Relaxed structures: Pb3Sn2SeTe4

In Pb3Sn2SeTe4, every Pb atom was replaced by Ge or Cd. Each began in the structure of Pb3Sn2SeTe4, and the atoms and the lattice relaxed within its symmetry.

Pb3Sn2SeTe4 (Imm2), relaxed in r2SCAN (VASP):
{"group": "Imm2", "cell": {"a": 4.517, "b": 6.403, "c": 22.835}, "sites": [["Pb", "2b", 0, 0.5, 0.0126], ["Pb", "2b", 0, 0.5, 0.6015], ["Pb", "2b", 0, 0.5, 0.8054], ["Se", "2a", 0, 0, 0.5996], ["Sn", "2b", 0, 0.5, 0.1988], ["Sn", "2b", 0, 0.5, 0.4001], ["Te", "2a", 0, 0, 0.1965], ["Te", "2a", 0, 0, 0.4015], ["Te", "2a", 0, 0, 0.7922], ["Te", "2a", 0, 0, 0.9918]]}

Pb3Sn2SeTe4 (Imm2), relaxed in PBEsol (VASP):
{"group": "Imm2", "cell": {"a": 4.462, "b": 6.319, "c": 22.323}, "sites": [["Pb", "2b", 0, 0.5, 0.0096], ["Pb", "2b", 0, 0.5, 0.5987], ["Pb", "2b", 0, 0.5, 0.8028], ["Se", "2a", 0, 0, 0.604], ["Sn", "2b", 0, 0.5, 0.1948], ["Sn", "2b", 0, 0.5, 0.3964], ["Te", "2a", 0, 0, 0.1991], ["Te", "2a", 0, 0, 0.4046], ["Te", "2a", 0, 0, 0.7955], ["Te", "2a", 0, 0, 0.9943]]}

Ge3Sn2SeTe4 (Imm2), unstable to distortion according to a learned potential, relaxed in PBEsol (VASP):
{"group": "Imm2", "cell": {"a": 4.214, "b": 6.032, "c": 21.506}, "sites": [["Ge", "2b", 0, 0.5, 0.5976], ["Ge", "2b", 0, 0.5, 0.7963], ["Ge", "2b", 0, 0.5, 0.9996], ["Se", "2a", 0, 0, 0.5968], ["Sn", "2b", 0, 0.5, 0.1853], ["Sn", "2b", 0, 0.5, 0.397], ["Te", "2a", 0, 0, 0.0112], ["Te", "2a", 0, 0, 0.2083], ["Te", "2a", 0, 0, 0.4087], ["Te", "2a", 0, 0, 0.7992]]}

Cd3Sn2SeTe4 (Imm2), unstable to distortion according to a learned potential, relaxed in PBEsol (VASP):
{"group": "Imm2", "cell": {"a": 4.274, "b": 6.093, "c": 21.203}, "sites": [["Cd", "2b", 0, 0.5, 0.0051], ["Cd", "2b", 0, 0.5, 0.6024], ["Cd", "2b", 0, 0.5, 0.8033], ["Se", "2a", 0, 0, 0.5955], ["Sn", "2b", 0, 0.5, 0.1889], ["Sn", "2b", 0, 0.5, 0.3998], ["Te", "2a", 0, 0, 0.0062], ["Te", "2a", 0, 0, 0.1988], ["Te", "2a", 0, 0, 0.4037], ["Te", "2a", 0, 0, 0.7963]]}

Cd3Sn2SeTe4 (Imm2), held on the lattice of Pb3Sn2SeTe4, relaxed in r2SCAN (VASP):
{"group": "Imm2", "cell": {"a": 4.516, "b": 6.402, "c": 22.865}, "sites": [["Cd", "2b", 0, 0.5, 0.5965], ["Cd", "2b", 0, 0.5, 0.7886], ["Cd", "2b", 0, 0.5, 0.9887], ["Se", "2a", 0, 0, 0.6085], ["Sn", "2b", 0, 0.5, 0.1844], ["Sn", "2b", 0, 0.5, 0.3981], ["Te", "2a", 0, 0, 0.0166], ["Te", "2a", 0, 0, 0.2023], ["Te", "2a", 0, 0, 0.407], ["Te", "2a", 0, 0, 0.8093]]}

Cd3Sn2SeTe4 (Imm2), held on the lattice of Pb3Sn2SeTe4, relaxed in PBEsol (VASP):
{"group": "Imm2", "cell": {"a": 4.463, "b": 6.317, "c": 22.325}, "sites": [["Cd", "2b", 0, 0.5, 0.5999], ["Cd", "2b", 0, 0.5, 0.7956], ["Cd", "2b", 0, 0.5, 0.9947], ["Se", "2a", 0, 0, 0.6032], ["Sn", "2b", 0, 0.5, 0.1849], ["Sn", "2b", 0, 0.5, 0.3993], ["Te", "2a", 0, 0, 0.0127], ["Te", "2a", 0, 0, 0.1998], ["Te", "2a", 0, 0, 0.4052], ["Te", "2a", 0, 0, 0.8046]]}
